Relaxed structures: V5Ru

Biaxial strain was applied to V5Ru in the (100) plane. Positive strain is tensile. Indices refer to the conventional cell of the ordered crystal (Cmmm). On the cubic axes of the simpler crystal in which V and Ru aren't told apart, (100) is of the type {110}. The atoms and the rest of the lattice relaxed, so that the only stress is the imposed one.

V5Ru (Cmmm), relaxed in SG4 (VASP):
{"group": "Cmmm", "cell": {"a": 4.197, "b": 8.895, "c": 4.161}, "sites": [["Ru", "2c", 0, 0.5, 0.5], ["V", "2a", 0, 0, 0], ["V", "4i", 0, 0.3319, 0], ["V", "4j", 0, 0.1643, 0.5]]}

V5Ru (Cmmm), relaxed in HISS+SOC (our DFT code):
{"group": "Cmmm", "cell": {"a": 4.336, "b": 8.861, "c": 4.016}, "sites": [["Ru", "2c", 0, 0.5, 0.5], ["V", "2a", 0, 0, 0], ["V", "4i", 0, 0.3289, 0], ["V", "4j", 0, 0.1607, 0.5]]}

V5Ru (Cmmm), -1.5% biaxial strain in the (100) plane, relaxed in r2SCAN (our DFT code):
{"group": "Cmmm", "cell": {"a": 4.306, "b": 8.811, "c": 4.104}, "sites": [["Ru", "2c", 0, 0.5, 0.5], ["V", "2a", 0, 0, 0], ["V", "4i", 0, 0.3311, 0], ["V", "4j", 0, 0.1635, 0.5]]}

V5Ru (Cmmm), -1.5% biaxial strain in the (100) plane, relaxed in PBEsol (our DFT code):
{"group": "Cmmm", "cell": {"a": 4.263, "b": 8.747, "c": 4.09}, "sites": [["Ru", "2c", 0, 0.5, 0.5], ["V", "2a", 0, 0, 0], ["V", "4i", 0, 0.3311, 0], ["V", "4j", 0, 0.1643, 0.5]]}

V5Ru (Cmmm), -1.5% biaxial strain in the (100) plane, relaxed in SG4 (VASP):
{"group": "Cmmm", "cell": {"a": 4.269, "b": 8.761, "c": 4.098}, "sites": [["Ru", "2c", 0, 0.5, 0.5], ["V", "2a", 0, 0, 0], ["V", "4i", 0, 0.3313, 0], ["V", "4j", 0, 0.1643, 0.5]]}

V5Ru (Cmmm), -1.5% biaxial strain in the (100) plane, relaxed in HSE06 (our DFT code):
{"group": "Cmmm", "cell": {"a": 4.348, "b": 8.772, "c": 4.022}, "sites": [["Ru", "2c", 0, 0.5, 0.5], ["V", "2a", 0, 0, 0], ["V", "4i", 0, 0.3295, 0], ["V", "4j", 0, 0.1621, 0.5]]}

V5Ru (Cmmm), -1.5% biaxial strain in the (100) plane, relaxed in HISS+SOC (our DFT code):
{"group": "Cmmm", "cell": {"a": 4.401, "b": 8.729, "c": 3.953}, "sites": [["Ru", "2c", 0, 0.5, 0.5], ["V", "2a", 0, 0, 0], ["V", "4i", 0, 0.3286, 0], ["V", "4j", 0, 0.1612, 0.5]]}

V5Ru (Cmmm), -0.75% biaxial strain in the (100) plane, relaxed in r2SCAN (our DFT code):
{"group": "Cmmm", "cell": {"a": 4.269, "b": 8.878, "c": 4.136}, "sites": [["Ru", "2c", 0, 0.5, 0.5], ["V", "2a", 0, 0, 0], ["V", "4i", 0, 0.3315, 0], ["V", "4j", 0, 0.1635, 0.5]]}

V5Ru (Cmmm), -0.75% biaxial strain in the (100) plane, relaxed in PBEsol (our DFT code):
{"group": "Cmmm", "cell": {"a": 4.227, "b": 8.814, "c": 4.121}, "sites": [["Ru", "2c", 0, 0.5, 0.5], ["V", "2a", 0, 0, 0], ["V", "4i", 0, 0.3314, 0], ["V", "4j", 0, 0.1643, 0.5]]}

V5Ru (Cmmm), -0.75% biaxial strain in the (100) plane, relaxed in SG4 (VASP):
{"group": "Cmmm", "cell": {"a": 4.234, "b": 8.828, "c": 4.129}, "sites": [["Ru", "2c", 0, 0.5, 0.5], ["V", "2a", 0, 0, 0], ["V", "4i", 0, 0.3316, 0], ["V", "4j", 0, 0.1643, 0.5]]}

V5Ru (Cmmm), -0.75% biaxial strain in the (100) plane, relaxed in HSE06 (our DFT code):
{"group": "Cmmm", "cell": {"a": 4.309, "b": 8.838, "c": 4.053}, "sites": [["Ru", "2c", 0, 0.5, 0.5], ["V", "2a", 0, 0, 0], ["V", "4i", 0, 0.3299, 0], ["V", "4j", 0, 0.162, 0.5]]}

V5Ru (Cmmm), -0.75% biaxial strain in the (100) plane, relaxed in HISS+SOC (our DFT code):
{"group": "Cmmm", "cell": {"a": 4.372, "b": 8.795, "c": 3.984}, "sites": [["Ru", "2c", 0, 0.5, 0.5], ["V", "2a", 0, 0, 0], ["V", "4i", 0, 0.3288, 0], ["V", "4j", 0, 0.161, 0.5]]}

V5Ru (Cmmm), +0.75% biaxial strain in the (100) plane, relaxed in r2SCAN (our DFT code):
{"group": "Cmmm", "cell": {"a": 4.19, "b": 9.012, "c": 4.198}, "sites": [["Ru", "2c", 0, 0.5, 0.5], ["V", "2a", 0, 0, 0], ["V", "4i", 0, 0.332, 0], ["V", "4j", 0, 0.1635, 0.5]]}

V5Ru (Cmmm), +0.75% biaxial strain in the (100) plane, relaxed in PBEsol (our DFT code):
{"group": "Cmmm", "cell": {"a": 4.154, "b": 8.947, "c": 4.183}, "sites": [["Ru", "2c", 0, 0.5, 0.5], ["V", "2a", 0, 0, 0], ["V", "4i", 0, 0.3319, 0], ["V", "4j", 0, 0.1644, 0.5]]}

V5Ru (Cmmm), +0.75% biaxial strain in the (100) plane, relaxed in SG4 (VASP):
{"group": "Cmmm", "cell": {"a": 4.161, "b": 8.961, "c": 4.191}, "sites": [["Ru", "2c", 0, 0.5, 0.5], ["V", "2a", 0, 0, 0], ["V", "4i", 0, 0.3322, 0], ["V", "4j", 0, 0.1643, 0.5]]}

V5Ru (Cmmm), +0.75% biaxial strain in the (100) plane, relaxed in HSE06 (our DFT code):
{"group": "Cmmm", "cell": {"a": 4.224, "b": 8.972, "c": 4.114}, "sites": [["Ru", "2c", 0, 0.5, 0.5], ["V", "2a", 0, 0, 0], ["V", "4i", 0, 0.3311, 0], ["V", "4j", 0, 0.1618, 0.5]]}

V5Ru (Cmmm), +0.75% biaxial strain in the (100) plane, relaxed in HISS+SOC (our DFT code):
{"group": "Cmmm", "cell": {"a": 4.292, "b": 8.928, "c": 4.044}, "sites": [["Ru", "2c", 0, 0.5, 0.5], ["V", "2a", 0, 0, 0], ["V", "4i", 0, 0.3292, 0], ["V", "4j", 0, 0.1604, 0.5]]}

V5Ru (Cmmm), +1.5% biaxial strain in the (100) plane, relaxed in r2SCAN (our DFT code):
{"group": "Cmmm", "cell": {"a": 4.15, "b": 9.079, "c": 4.229}, "sites": [["Ru", "2c", 0, 0.5, 0.5], ["V", "2a", 0, 0, 0], ["V", "4i", 0, 0.3322, 0], ["V", "4j", 0, 0.1636, 0.5]]}

V5Ru (Cmmm), +1.5% biaxial strain in the (100) plane, relaxed in PBEsol (our DFT code):
{"group": "Cmmm", "cell": {"a": 4.118, "b": 9.013, "c": 4.214}, "sites": [["Ru", "2c", 0, 0.5, 0.5], ["V", "2a", 0, 0, 0], ["V", "4i", 0, 0.3322, 0], ["V", "4j", 0, 0.1644, 0.5]]}

V5Ru (Cmmm), +1.5% biaxial strain in the (100) plane, relaxed in SG4 (VASP):
{"group": "Cmmm", "cell": {"a": 4.126, "b": 9.028, "c": 4.223}, "sites": [["Ru", "2c", 0, 0.5, 0.5], ["V", "2a", 0, 0, 0], ["V", "4i", 0, 0.3324, 0], ["V", "4j", 0, 0.1643, 0.5]]}

V5Ru (Cmmm), +1.5% biaxial strain in the (100) plane, relaxed in HSE06 (our DFT code):
{"group": "Cmmm", "cell": {"a": 4.17, "b": 9.039, "c": 4.145}, "sites": [["Ru", "2c", 0, 0.5, 0.5], ["V", "2a", 0, 0, 0], ["V", "4i", 0, 0.3316, 0], ["V", "4j", 0, 0.1621, 0.5]]}

V5Ru (Cmmm), +1.5% biaxial strain in the (100) plane, relaxed in HISS+SOC (our DFT code):
{"group": "Cmmm", "cell": {"a": 4.24, "b": 8.995, "c": 4.074}, "sites": [["Ru", "2c", 0, 0.5, 0.5], ["V", "2a", 0, 0, 0], ["V", "4i", 0, 0.3299, 0], ["V", "4j", 0, 0.1604, 0.5]]}

V5Ru (Cmmm), +1.5% biaxial strain in the (100) plane, other dimensions held, relaxed in r2SCAN (our DFT code):
{"group": "Cmmm", "cell": {"a": 4.231, "b": 9.079, "c": 4.229}, "sites": [["Ru", "2c", 0, 0.5, 0.5], ["V", "2a", 0, 0, 0], ["V", "4i", 0, 0.3321, 0], ["V", "4j", 0, 0.1632, 0.5]]}

V5Ru (Cmmm), +1.5% biaxial strain in the (100) plane, other dimensions held, relaxed in PBEsol (our DFT code):
{"group": "Cmmm", "cell": {"a": 4.19, "b": 9.013, "c": 4.214}, "sites": [["Ru", "2c", 0, 0.5, 0.5], ["V", "2a", 0, 0, 0], ["V", "4i", 0, 0.3321, 0], ["V", "4j", 0, 0.164, 0.5]]}

V5Ru (Cmmm), +1.5% biaxial strain in the (100) plane, other dimensions held, relaxed in SG4 (VASP):
{"group": "Cmmm", "cell": {"a": 4.198, "b": 9.028, "c": 4.223}, "sites": [["Ru", "2c", 0, 0.5, 0.5], ["V", "2a", 0, 0, 0], ["V", "4i", 0, 0.3323, 0], ["V", "4j", 0, 0.1639, 0.5]]}

V5Ru (Cmmm), +1.5% biaxial strain in the (100) plane, other dimensions held, relaxed in HSE06 (our DFT code):
{"group": "Cmmm", "cell": {"a": 4.269, "b": 9.039, "c": 4.145}, "sites": [["Ru", "2c", 0, 0.5, 0.5], ["V", "2a", 0, 0, 0], ["V", "4i", 0, 0.331, 0], ["V", "4j", 0, 0.1612, 0.5]]}

V5Ru (Cmmm), +1.5% biaxial strain in the (100) plane, other dimensions held, relaxed in HISS+SOC (our DFT code):
{"group": "Cmmm", "cell": {"a": 4.339, "b": 8.995, "c": 4.074}, "sites": [["Ru", "2c", 0, 0.5, 0.5], ["V", "2a", 0, 0, 0], ["V", "4i", 0, 0.3291, 0], ["V", "4j", 0, 0.16, 0.5]]}
